Relaxed structures: Sr2TaNO3

The amount of P in Sr2TaNO3 was varied, by putting it in place of one N atom in cells of 42 and 28 atoms. In each cell the atoms and the lattice relaxed.

Sr2TaNO3 (Cmcm), relaxed in r2SCAN+D3(BJ):
{"group": "Cmcm", "cell": {"a": 12.465, "b": 5.759, "c": 5.701}, "sites": [["N", "4b", 0, 0.5, 0], ["O", "4a", 0, 0, 0], ["O", "8g", 0.1608, 0.225, 0.25], ["Sr", "8g", 0.1445, 0.2309, 0.75], ["Ta", "4c", 0, 0.2675, 0.25]]}

P substituting for N in Sr2TaNO3 (Cmcm), 16.7% P, relaxed in HSE06:
{"group": "C2/m", "cell": {"a": 12.954, "b": 12.302, "c": 8.571, "beta": 108.56}, "sites": [["N", "2c", 0, 0, 0.5], ["N", "4i", 0.1589, 0, 0.3284], ["N", "4i", 0.1698, 0.5, 0.8171], ["O", "2a", 0, 0, 0], ["O", "2d", 0, 0.5, 0.5], ["O", "4i", 0.1672, 0, 0.824], ["O", "4i", 0.1674, 0.5, 0.3531], ["O", "8j", 0.0023, 0.3385, 0.297], ["O", "8j", 0.1588, 0.159, 0.0566], ["O", "8j", 0.1793, 0.1593, 0.6017], ["P", "2b", 0, 0.5, 0], ["Sr", "8j", 0.0142, 0.1438, 0.7655], ["Sr", "8j", 0.1589, 0.353, 0.5628], ["Sr", "8j", 0.1886, 0.3553, 0.1041], ["Ta", "4i", 0.0115, 0.5, 0.7355], ["Ta", "4i", 0.1608, 0, 0.5661], ["Ta", "4i", 0.17, 0, 0.1073]]}

P substituting for N in Sr2TaNO3 (Cmcm), 16.7% P, relaxed in PBEsol:
{"group": "C2/m", "cell": {"a": 12.906, "b": 12.251, "c": 8.52, "beta": 108.45}, "sites": [["N", "2c", 0, 0, 0.5], ["N", "4i", 0.1597, 0, 0.3289], ["N", "4i", 0.1694, 0.5, 0.8183], ["O", "2a", 0, 0, 0], ["O", "2d", 0, 0.5, 0.5], ["O", "4i", 0.1668, 0, 0.83], ["O", "4i", 0.1669, 0.5, 0.3511], ["O", "8j", 0.003, 0.3372, 0.2985], ["O", "8j", 0.1587, 0.1607, 0.0559], ["O", "8j", 0.1794, 0.1599, 0.6049], ["P", "2b", 0, 0.5, 0], ["Sr", "8j", 0.0136, 0.1432, 0.765], ["Sr", "8j", 0.1591, 0.3532, 0.5658], ["Sr", "8j", 0.1883, 0.3556, 0.1032], ["Ta", "4i", 0.0094, 0.5, 0.735], ["Ta", "4i", 0.1612, 0, 0.5642], ["Ta", "4i", 0.1702, 0, 0.1024]]}

P substituting for N in Sr2TaNO3 (Cmcm), 16.7% P, relaxed in r2SCAN:
{"group": "C2/m", "cell": {"a": 12.941, "b": 12.365, "c": 8.541, "beta": 108.44}, "sites": [["N", "2c", 0, 0, 0.5], ["N", "4i", 0.1593, 0, 0.3287], ["N", "4i", 0.1695, 0.5, 0.8172], ["O", "2a", 0, 0, 0], ["O", "2d", 0, 0.5, 0.5], ["O", "4i", 0.1671, 0, 0.831], ["O", "4i", 0.1676, 0.5, 0.3519], ["O", "8j", 0.0029, 0.3383, 0.2966], ["O", "8j", 0.1588, 0.1599, 0.0597], ["O", "8j", 0.178, 0.159, 0.6022], ["P", "2b", 0, 0.5, 0], ["Sr", "8j", 0.0133, 0.1438, 0.7656], ["Sr", "8j", 0.1595, 0.3528, 0.5654], ["Sr", "8j", 0.188, 0.3552, 0.1049], ["Ta", "4i", 0.0105, 0.5, 0.7355], ["Ta", "4i", 0.1606, 0, 0.563], ["Ta", "4i", 0.1705, 0, 0.1035]]}

P substituting for N in Sr2TaNO3 (Cmcm), 16.7% P, relaxed in r2SCAN+D3(BJ):
{"group": "C2/m", "cell": {"a": 12.896, "b": 12.332, "c": 8.503, "beta": 108.44}, "sites": [["N", "2c", 0, 0, 0.5], ["N", "4i", 0.1597, 0, 0.329], ["N", "4i", 0.1696, 0.5, 0.8183], ["O", "2a", 0, 0, 0], ["O", "2d", 0, 0.5, 0.5], ["O", "4i", 0.1669, 0, 0.8285], ["O", "4i", 0.1673, 0.5, 0.3512], ["O", "8j", 0.003, 0.338, 0.2963], ["O", "8j", 0.1585, 0.1602, 0.0591], ["O", "8j", 0.1783, 0.1596, 0.602], ["P", "2b", 0, 0.5, 0], ["Sr", "8j", 0.0124, 0.1442, 0.7647], ["Sr", "8j", 0.1601, 0.3528, 0.5659], ["Sr", "8j", 0.1875, 0.355, 0.1034], ["Ta", "4i", 0.0101, 0.5, 0.7355], ["Ta", "4i", 0.1608, 0, 0.5657], ["Ta", "4i", 0.1702, 0, 0.1042]]}

P substituting for N in Sr2TaNO3 (Cmcm), 25% P, relaxed in HSE06:
28
Lattice="-6.1218 3.0285 0.1013 0.0027 5.8619 -5.7796 0.0118 -6.2321 -6.1525" pbc="T T T"
Sr -1.731 0.909 -10.264
O -4.139 1.335 -10.274
O 0.011 -0.278 -8.949
N -6.073 5.877 -8.627
O -4.116 -2.055 -7.807
Sr -1.765 -1.458 -7.651
O -1.961 1.138 -7.522
Sr -4.369 1.564 -7.533
Ta -0.009 1.46 -7.287
O -4.192 4.089 -7.286
Sr -1.783 4.47 -7.296
P 0.01 -3.209 -6.059
O -0.093 -0.05 -5.883
N 0.005 2.838 -5.873
O -6.019 8.755 -5.762
Sr -4.338 -1.931 -4.366
Sr -1.841 1.197 -4.384
O -1.919 4.616 -4.358
Ta -6.103 7.245 -4.357
Ta -0.015 -1.628 -4.294
Sr -4.329 4.235 -4.348
O -1.987 -1.334 -4.21
O -4.179 1.765 -4.222
O 0.004 -0.093 -2.983
N -0.039 2.828 -3.018
O -1.935 1.078 -1.643
Ta -6.1 4.472 -1.571
Sr -4.273 1.647 -1.481

P substituting for N in Sr2TaNO3 (Cmcm), 25% P, relaxed in PBEsol:
28
Lattice="-6.1021 3.0115 0.1012 0.0037 5.8301 -5.7481 0.0122 -6.1972 -6.1179" pbc="T T T"
Sr -1.728 0.928 -10.194
O -4.115 1.35 -10.202
O 0.012 -0.275 -8.899
N -6.046 5.83 -8.59
O -4.087 -2.046 -7.783
Sr -1.754 -1.47 -7.626
O -1.963 1.11 -7.495
Sr -4.35 1.533 -7.503
Ta -0.007 1.443 -7.264
Sr -1.771 4.428 -7.261
O -4.165 4.041 -7.245
P 0.01 -3.19 -6.025
O -0.098 -0.072 -5.836
N 0.006 2.823 -5.841
Sr -4.328 -1.899 -4.323
Ta -0.016 -1.598 -4.298
Sr -1.824 1.209 -4.348
Sr -4.319 4.23 -4.319
O -1.926 4.617 -4.335
Ta -6.084 7.215 -4.316
O -1.995 -1.324 -4.167
O -4.149 1.764 -4.191
O 0.004 -0.092 -2.966
N -0.045 2.828 -2.989
O -1.945 1.064 -1.641
Sr -4.27 1.619 -1.484
Ta -6.078 4.426 -1.534
O -5.996 2.9 0.005

P substituting for N in Sr2TaNO3 (Cmcm), 25% P, relaxed in r2SCAN:
28
Lattice="-6.1507 3.0252 0.0973 0.0031 5.8636 -5.772 0.0099 -6.2219 -6.1323" pbc="T T T"
Sr -1.744 0.921 -10.25
O -4.157 1.338 -10.259
O 0.01 -0.269 -8.928
N -6.102 5.877 -8.619
O -4.136 -2.044 -7.781
Sr -1.778 -1.454 -7.63
O -1.974 1.15 -7.5
Sr -4.388 1.566 -7.509
Ta -0.008 1.467 -7.282
O -4.208 4.099 -7.274
Sr -1.79 4.463 -7.282
P 0.008 -3.201 -6.042
O -0.089 -0.052 -5.87
N 0.005 2.842 -5.862
Sr -4.356 -1.922 -4.358
Sr -1.848 1.213 -4.381
O -1.933 4.611 -4.353
Ta -0.015 -1.618 -4.295
Sr -4.351 4.247 -4.344
Ta -6.133 7.243 -4.344
O -1.998 -1.332 -4.206
O -4.196 1.763 -4.222
O 0.003 -0.09 -2.976
N -0.039 2.833 -3.008
O -1.948 1.083 -1.633
Ta -6.129 4.464 -1.56
Sr -4.297 1.634 -1.474
O -6.055 2.898 0.015

P substituting for N in Sr2TaNO3 (Cmcm), 25% P, relaxed in r2SCAN+D3(BJ):
28
Lattice="-6.1341 3.0135 0.0959 0.0025 5.8415 -5.7448 0.009 -6.1976 -6.1025" pbc="T T T"
Sr -1.743 0.925 -10.205
O -4.142 1.335 -10.216
O 0.009 -0.267 -8.886
N -6.085 5.851 -8.585
O -4.12 -2.037 -7.741
Sr -1.777 -1.454 -7.589
O -1.975 1.144 -7.459
Sr -4.374 1.554 -7.47
Ta -0.008 1.458 -7.256
O -4.192 4.08 -7.235
Sr -1.788 4.436 -7.246
P 0.007 -3.188 -6.013
O -0.09 -0.06 -5.841
N 0.004 2.832 -5.834
Sr -1.843 1.218 -4.364
Sr -4.342 -1.909 -4.341
Ta -0.015 -1.602 -4.285
Sr -4.338 4.241 -4.327
O -1.934 4.597 -4.337
Ta -6.117 7.219 -4.316
O -1.999 -1.325 -4.189
O -4.18 1.76 -4.209
O 0.003 -0.089 -2.962
N -0.041 2.826 -2.988
O -1.949 1.075 -1.619
Sr -4.285 1.617 -1.463
Ta -6.113 4.437 -1.543
O -6.038 2.896 0.013
